AuGaSeTe (P-3m1)

AuGaSeTe was modelled from InGaSeTe (P-3m1; itself made from InSe by substitution) by replacing In by Au.

Method
PBE+D3(BJ): plane-wave DFT (GPAW), gave the structure

Computing times, on virtual CPUs of a shared server
Method | k-points | Work | Runs | Total CPU time
PBE+D3(BJ) (GPAW) | 10×10×2 | 6 cells of 8 atoms, relaxed | 46 | 76 min
This crystal was computed as one of a series. A total includes any relaxation, mostly from another method's geometry, and further runs for band edges, spin states, other properties or references, whose cells and meshes can differ.

A machine-learned potential finds that this structure, once disturbed, distorts and gains at least 77 meV per atom. The density of states is a broadened average over interpolated bands, and can be 20% or more from the value at the Fermi level itself.

Structure
data_AuGaSeTe
_symmetry_space_group_name_H-M 'P-3m1'
_symmetry_Int_Tables_number 164
_cell_length_a 3.733
_cell_length_b 3.733
_cell_length_c 16.342
_cell_angle_alpha 90
_cell_angle_beta 90
_cell_angle_gamma 120
loop_
_atom_site_label
_atom_site_fract_x
_atom_site_fract_y
_atom_site_fract_z
Ga1 0.3333 0.6667 0.1644
Se1 0.6667 0.3333 0.0899
Au1 0.3333 0.6667 0.3154
Te1 0.6667 0.3333 0.4279

Properties
Method | Formation energy (eV/atom) | Volume per atom (Å³) | Density of states at E_F (states/eV per atom)
PBE+D3(BJ) | −0.119 | 24.65 | 0.63

It has no band gap in PBE+D3(BJ).